Relaxed structures: Sc3In2AlN6

One point defect at a time was put into Sc3In2AlN6: N vacancy (site 2 of 6); N vacancy (site 6 of 6). The perfect cell has 48 atoms. Its lattice was held, and the atoms relaxed.

Sc3In2AlN6 (Pm), relaxed in r2SCAN:
{"group": "Pm", "cell": {"a": 4.513, "b": 4.508, "c": 7.091, "beta": 108.56}, "sites": [["Al", "1a", 0.3302, 0, 0.6607], ["In", "1a", 0.9988, 0, 0.9976], ["In", "1b", 0.4984, 0.5, 0.9969], ["N", "1a", 0.1785, 0, 0.357], ["N", "1a", 0.484, 0, 0.968], ["N", "1a", 0.8294, 0, 0.6585], ["N", "1b", 0.0021, 0.5, 0.0042], ["N", "1b", 0.3303, 0.5, 0.6605], ["N", "1b", 0.6706, 0.5, 0.3411], ["Sc", "1a", 0.6722, 0, 0.3445], ["Sc", "1b", 0.1709, 0.5, 0.3418], ["Sc", "1b", 0.8346, 0.5, 0.6692]]}

Sc3In2AlN6 (started in Pm), relaxed in PBEsol (doubtful: it relaxed to a cell whose proportions differ from the given one's by over 8%):
{"group": "Amm2", "cell": {"a": 4.49, "b": 4.494, "c": 13.406}, "sites": [["Al", "2a", 0, 0, 0.3301], ["In", "2a", 0, 0, 0.9991], ["In", "2b", 0.5, 0, 0.4987], ["N", "2a", 0, 0, 0.178], ["N", "2a", 0, 0, 0.4842], ["N", "2a", 0, 0, 0.8288], ["N", "2b", 0.5, 0, 0.0023], ["N", "2b", 0.5, 0, 0.3299], ["N", "2b", 0.5, 0, 0.6714], ["Sc", "2a", 0, 0, 0.6721], ["Sc", "2b", 0.5, 0, 0.1709], ["Sc", "2b", 0.5, 0, 0.8347]]}

Sc3In2AlN6 (Pm), relaxed in r2SCAN+D3(BJ):
{"group": "Pm", "cell": {"a": 4.496, "b": 4.491, "c": 7.064, "beta": 108.56}, "sites": [["Al", "1a", 0.3297, 0, 0.6607], ["In", "1a", 0.999, 0, 0.998], ["In", "1b", 0.4985, 0.5, 0.997], ["N", "1a", 0.1784, 0, 0.3567], ["N", "1a", 0.4844, 0, 0.9687], ["N", "1a", 0.8299, 0, 0.6585], ["N", "1b", 0.0022, 0.5, 0.0043], ["N", "1b", 0.3304, 0.5, 0.6606], ["N", "1b", 0.6705, 0.5, 0.341], ["Sc", "1a", 0.6717, 0, 0.3436], ["Sc", "1b", 0.1708, 0.5, 0.3416], ["Sc", "1b", 0.8345, 0.5, 0.6692]]}

A neutral N vacancy (site 2 of 6) in Sc3In2AlN6 (Pm), 48-atom cell, relaxed in r2SCAN:
47
Lattice="-4.5084 2.2566 -6.7227 4.5084 2.2566 -6.7227 0 -9.0266 0" pbc="T T T"
In 0 -4.511 -13.343
N 0 -2.244 -13.193
N 0 2.276 -13.184
Al 0 -2.213 -11.18
N 0 -0.061 -11.184
Al 0 1.982 -11.19
N 0 -4.216 -11.13
N 0 2.242 -9.156
N 0 -2.22 -9.143
N -2.281 -4.503 -9.006
Sc 0 -4.511 -9.032
N 2.281 -4.503 -9.006
Sc -2.173 -2.247 -8.989
Sc 2.173 -2.247 -8.989
N -2.282 -0.008 -8.995
Sc 0 -0.011 -9.021
N 2.282 -0.008 -8.995
Sc -2.209 2.259 -9.018
Sc 2.209 2.259 -9.018
In 0 2.212 -6.766
N -2.252 -6.757 -6.729
N 2.252 -6.757 -6.729
In -2.261 -4.512 -6.711
In 2.261 -4.512 -6.711
N -2.196 -2.271 -6.723
N 2.196 -2.271 -6.723
In 0 -2.248 -6.66
In -2.27 -0.003 -6.686
In 2.27 -0.003 -6.686
N 0 -4.548 -6.632
N 0 0.024 -6.524
Al 0 -4.774 -4.683
Sc -2.277 -6.775 -4.464
Sc 2.277 -6.775 -4.464
Sc -2.193 -2.269 -4.481
Sc 2.193 -2.269 -4.481
Al 0 -0.02 -4.458
N 0 -6.775 -4.419
N -1.952 -4.505 -4.389
N 1.952 -4.505 -4.389
N 0 -2.014 -4.392
N -2.322 0.001 -4.436
N 2.322 0.001 -4.436
N 0 0.026 -2.369
Sc 0 -6.904 -2.285
Sc 0 -2.108 -2.29
In 0 -4.519 -0.254

A neutral N vacancy (site 2 of 6) in Sc3In2AlN6 (Pm), 48-atom cell, relaxed in PBEsol (doubtful: it relaxed to a cell whose proportions differ from the given one's by over 8%):
47
Lattice="-4.4896 2.247 -6.703 4.4896 2.247 -6.703 0 -8.9879 0" pbc="T T T"
In 0 -4.494 -13.312
N 0 -2.242 -13.16
N 0 2.266 -13.15
N 0 -4.262 -11.093
Al 0 -2.216 -11.143
N 0 -0.04 -11.146
Al 0 2.023 -11.149
N 0 -2.216 -9.107
N 0 2.236 -9.125
N -2.272 -4.485 -8.991
Sc 0 -4.504 -9.006
N 2.272 -4.485 -8.991
Sc -2.153 -2.238 -8.967
Sc 2.153 -2.238 -8.967
N -2.267 -0.008 -8.979
Sc 0 0.002 -9
N 2.267 -0.008 -8.979
Sc -2.202 2.246 -8.992
Sc 2.202 2.246 -8.992
N -2.239 -6.731 -6.715
N 2.239 -6.731 -6.715
In -2.255 -4.494 -6.698
In 2.255 -4.494 -6.698
N -2.198 -2.258 -6.713
N 2.198 -2.258 -6.713
In 0 -2.241 -6.665
In -2.255 -0.002 -6.671
In 2.255 -0.002 -6.671
In 0 2.22 -6.703
N 0 -4.508 -6.6
N 0 0.016 -6.48
Al 0 -4.629 -4.624
Sc -2.252 -6.736 -4.452
Sc 2.252 -6.736 -4.452
Sc -2.214 -2.265 -4.473
Sc 2.214 -2.265 -4.473
N 0 -6.666 -4.384
N -2.028 -4.481 -4.381
N 2.028 -4.481 -4.381
N 0 -2.133 -4.374
Al 0 -0.077 -4.432
N -2.263 -0.006 -4.42
N 2.263 -0.006 -4.42
N 0 0.009 -2.378
Sc 0 -6.87 -2.294
Sc 0 -2.115 -2.279
In 0 -4.5 -0.258

A neutral N vacancy (site 2 of 6) in Sc3In2AlN6 (Pm), 48-atom cell, relaxed in r2SCAN+D3(BJ):
47
Lattice="-4.4913 2.248 -6.6968 4.4913 2.248 -6.6968 0 -8.9922 0" pbc="T T T"
In 0 -4.495 -13.299
N 0 -2.236 -13.148
N 0 2.265 -13.139
N 0 -4.212 -11.089
Al 0 -2.207 -11.136
N 0 -0.058 -11.142
Al 0 1.986 -11.145
N 0 -2.214 -9.104
N 0 2.235 -9.119
N -2.273 -4.485 -8.971
Sc 0 -4.495 -8.994
N 2.273 -4.485 -8.971
Sc -2.168 -2.239 -8.954
Sc 2.168 -2.239 -8.954
N -2.273 -0.009 -8.96
Sc 0 -0.009 -8.982
N 2.273 -0.009 -8.96
Sc -2.203 2.25 -8.981
Sc 2.203 2.25 -8.981
N -2.243 -6.733 -6.705
N 2.243 -6.733 -6.705
In -2.253 -4.495 -6.685
In 2.253 -4.495 -6.685
N -2.194 -2.261 -6.7
N 2.194 -2.261 -6.7
In -2.26 -0.003 -6.662
In 2.26 -0.003 -6.662
In 0 2.208 -6.734
N 0 -4.525 -6.603
In 0 -2.24 -6.641
N 0 0.022 -6.498
Al 0 -4.737 -4.652
Sc -2.191 -2.261 -4.465
Sc 2.191 -2.261 -4.465
Sc -2.267 -6.749 -4.448
N 0 -6.738 -4.4
Sc 2.267 -6.749 -4.448
N -1.962 -4.488 -4.376
N 1.962 -4.488 -4.376
N 0 -2.027 -4.377
N -2.307 0.001 -4.42
Al 0 -0.026 -4.438
N 2.307 0.001 -4.42
N 0 0.023 -2.362
Sc 0 -6.872 -2.273
Sc 0 -2.108 -2.278
In 0 -4.5 -0.25

A neutral N vacancy (site 6 of 6) in Sc3In2AlN6 (Pm), 48-atom cell, relaxed in r2SCAN:
47
Lattice="-4.5084 2.2566 -6.7227 4.5084 2.2566 -6.7227 0 -9.0266 0" pbc="T T T"
In 0 -4.497 -13.409
N 0 -2.236 -13.233
N 0 2.256 -13.231
N 0 -4.274 -11.201
Al 0 -2.267 -11.2
N 0 -0.039 -11.173
Al 0 2.043 -11.18
Sc 0 -4.51 -9.161
N 0 -2.229 -9.205
N 0 2.25 -9.183
N -2.249 -4.512 -9.03
N 2.249 -4.512 -9.03
Sc -2.256 -2.254 -9.008
Sc 2.256 -2.254 -9.008
N -2.254 0.002 -9.009
Sc 0 -0.021 -9.006
N 2.254 0.002 -9.009
Sc -2.23 2.258 -9.029
Sc 2.23 2.258 -9.029
N -2.243 -2.267 -6.753
N 2.243 -2.267 -6.753
N -2.236 -6.761 -6.746
N 2.236 -6.761 -6.746
In 0 -6.747 -6.703
In -2.182 -4.512 -6.724
In 2.182 -4.512 -6.724
In 0 -2.312 -6.739
In -2.242 -0.005 -6.705
In 2.242 -0.005 -6.705
N 0 -0.037 -6.554
Sc -2.202 -6.773 -4.499
Sc 2.202 -6.773 -4.499
N -1.967 -4.502 -4.472
N 1.967 -4.502 -4.472
Sc -2.227 -2.245 -4.477
Sc 2.227 -2.245 -4.477
N -2.309 -0.026 -4.457
N 2.309 -0.026 -4.457
N 0 -6.998 -4.425
N 0 -2.242 -4.401
Al 0 0.014 -4.442
Al 0 -4.264 -4.192
N 0 -0.01 -2.366
Sc 0 -6.802 -2.292
N 0 -4.502 -2.303
Sc 0 -2.19 -2.204
In 0 -4.537 -0.009

A neutral N vacancy (site 6 of 6) in Sc3In2AlN6 (Pm), 48-atom cell, relaxed in PBEsol (doubtful: it relaxed to a cell whose proportions differ from the given one's by over 8%):
47
Lattice="-4.4896 2.247 -6.703 4.4896 2.247 -6.703 0 -8.9879 0" pbc="T T T"
In 0 -4.487 -13.392
In 0 -0.016 -13.405
N 0 -2.233 -13.202
N 0 2.247 -13.176
N 0 -4.321 -11.165
Al 0 -2.267 -11.157
N 0 -0.009 -11.131
Al 0 2.084 -11.14
Sc 0 -4.496 -9.127
N 0 -2.23 -9.143
N 0 2.247 -9.146
N -2.236 -4.494 -9.01
N 2.236 -4.494 -9.01
Sc -2.232 -2.246 -8.978
Sc 2.232 -2.246 -8.978
N -2.246 -0.001 -8.997
Sc 0 -0.011 -8.998
N 2.246 -0.001 -8.997
Sc -2.236 2.248 -9.011
Sc 2.236 2.248 -9.011
In 0 -6.693 -6.706
In -2.178 -4.495 -6.706
In 2.178 -4.495 -6.706
N -2.224 -2.258 -6.729
In 0 -2.286 -6.692
N 2.224 -2.258 -6.729
In -2.232 0.001 -6.693
In 2.232 0.001 -6.693
N -2.234 2.256 -6.736
N 2.234 2.256 -6.736
N 0 0.002 -6.502
Sc -2.215 -6.735 -4.483
Sc 2.215 -6.735 -4.483
Sc -2.207 -2.255 -4.463
Sc 2.207 -2.255 -4.463
N 0 -6.734 -4.402
N -2.061 -4.492 -4.443
N 2.061 -4.492 -4.443
N 0 -2.3 -4.396
N -2.23 -0.009 -4.441
Al 0 0.029 -4.424
N 2.23 -0.009 -4.441
Al 0 -4.466 -4.199
N 0 0.002 -2.386
Sc 0 -6.76 -2.255
N 0 -4.495 -2.283
Sc 0 -2.222 -2.258

A neutral N vacancy (site 6 of 6) in Sc3In2AlN6 (Pm), 48-atom cell, relaxed in r2SCAN+D3(BJ):
47
Lattice="-4.4913 2.248 -6.6968 4.4913 2.248 -6.6968 0 -8.9922 0" pbc="T T T"
In 0 -4.481 -13.364
N 0 -2.229 -13.186
N 0 2.247 -13.182
N 0 -4.271 -11.157
Al 0 -2.258 -11.156
N 0 -0.039 -11.129
Al 0 2.049 -11.136
N 0 -2.223 -9.161
Sc 0 -4.495 -9.118
N 0 2.242 -9.142
N -2.24 -4.495 -8.992
N 2.24 -4.495 -8.992
Sc -2.244 -2.246 -8.973
Sc 2.244 -2.246 -8.973
N -2.246 0.001 -8.974
Sc 0 -0.018 -8.966
N 2.246 0.001 -8.974
Sc -2.225 2.249 -8.993
Sc 2.225 2.249 -8.993
In 0 -6.71 -6.681
In -2.173 -4.496 -6.699
In 2.173 -4.496 -6.699
N -2.234 -2.258 -6.726
In 0 -2.303 -6.71
N 2.234 -2.258 -6.726
In -2.233 -0.003 -6.68
In 2.233 -0.003 -6.68
N -2.23 2.256 -6.722
N 2.23 2.256 -6.722
N 0 -0.032 -6.526
Sc -2.199 -6.747 -4.482
Sc 2.199 -6.747 -4.482
N -1.978 -4.487 -4.454
N 1.978 -4.487 -4.454
Sc -2.22 -2.238 -4.46
Sc 2.22 -2.238 -4.46
N 0 -6.948 -4.409
N 0 -2.247 -4.389
N -2.296 -0.023 -4.44
Al 0 0.021 -4.426
N 2.296 -0.023 -4.44
Al 0 -4.27 -4.186
N 0 -0.009 -2.363
Sc 0 -6.771 -2.276
N 0 -4.487 -2.295
Sc 0 -2.19 -2.201
In 0 -4.518 -0.008
